Relaxed structures: RbKAl2F8

One point defect at a time was put into RbKAl2F8: F vacancy (site 1 of 3); F vacancy (site 3 of 3); F interstitial. The perfect cell has 24 atoms. Its lattice was held, and the atoms relaxed.

A neutral F vacancy (site 1 of 3) in RbKAl2F8 (Cmmm), 24-atom cell, spin-polarized, relaxed in PBEsol:
23
Lattice="0 -7.1992 0 -7.2001 0 0 3.6001 3.5996 -6.2399" pbc="T T T"
Al -1.8 -1.8 -6.239
Al -1.8 1.8 -6.227
F -1.8 -1.8 -4.468
F 1.8 -1.8 -4.48
F 1.8 1.8 -4.47
Rb -3.589 -3.604 -3.119
Rb -0.011 0.004 -3.119
K 0.057 -3.549 -3.047
K -3.657 -0.05 -3.047
F -5.4 -5.399 -1.776
F -1.8 -5.399 -1.805
F -5.4 -1.8 -1.769
F -1.8 -1.8 -1.778
F -5.778 -7.192 -0.001
F -3.597 -5.767 -0.02
Al -1.8 -5.399 -0.017
F -0.003 -5.032 -0.02
F -5.022 -3.607 -0.001
F -2.168 -3.603 -0.017
F -0.008 -2.178 -0.008
Al -1.8 -1.8 -0.001
F -3.592 -1.422 -0.008
F -1.433 0.003 -0.017

A neutral F vacancy (site 3 of 3) in RbKAl2F8 (Cmmm), 24-atom cell, spin-polarized, relaxed in PBEsol:
{"group": "Imm2", "cell": {"a": 7.199, "b": 12.48, "c": 7.2}, "sites": [["Al", "4c", 0.2455, 0.5, 0.7493], ["Al", "4c", 0.2496, 0.5, 0.2483], ["F", "2a", 0, 0, 0.2033], ["F", "2a", 0, 0, 0.7967], ["F", "2b", 0, 0.5, 0.1994], ["F", "4c", 0.2013, 0.5, 0.4983], ["F", "4c", 0.2034, 0, 0.4988], ["F", "8e", 0.2407, 0.3582, 0.7505], ["F", "8e", 0.2498, 0.3578, 0.2492], ["K", "4d", 0, 0.2536, 0.5034], ["Rb", "4d", 0, 0.247, 0.0028]]}

A neutral F interstitial in RbKAl2F8 (Cmmm), 24-atom cell, spin-polarized, relaxed in PBEsol:
25
Lattice="0 -7.1992 0 -7.2001 0 0 3.6001 3.5996 -6.2399" pbc="T T T"
Al 1.725 1.874 -6.155
Al -1.815 -1.807 -6.06
Al 1.765 -1.745 -6.134
Al -1.856 1.84 -6.145
F 1.453 0.06 -5.978
F -3.612 -1.461 -5.884
F -3.665 1.555 -5.871
F -1.545 0.009 -5.836
F 1.671 -1.883 -4.375
F -1.696 2.018 -4.395
F 1.508 2.075 -4.425
F -1.69 -2.032 -4.334
K -3.151 -0.14 -3.654
K -0.088 -3.534 -3.069
Rb -3.668 -3.655 -2.97
Rb 0.112 0.019 -2.988
F -4.642 0.861 -2.261
F -1.693 -1.873 -1.662
F -1.66 -5.184 -1.633
F -5.735 -4.98 -1.56
F -5.662 -2.044 -1.614
F -3.681 -1.475 -0.165
F -1.528 -7.132 -0.068
F -5.799 0.048 -0.09
F -3.648 -5.609 -0.034
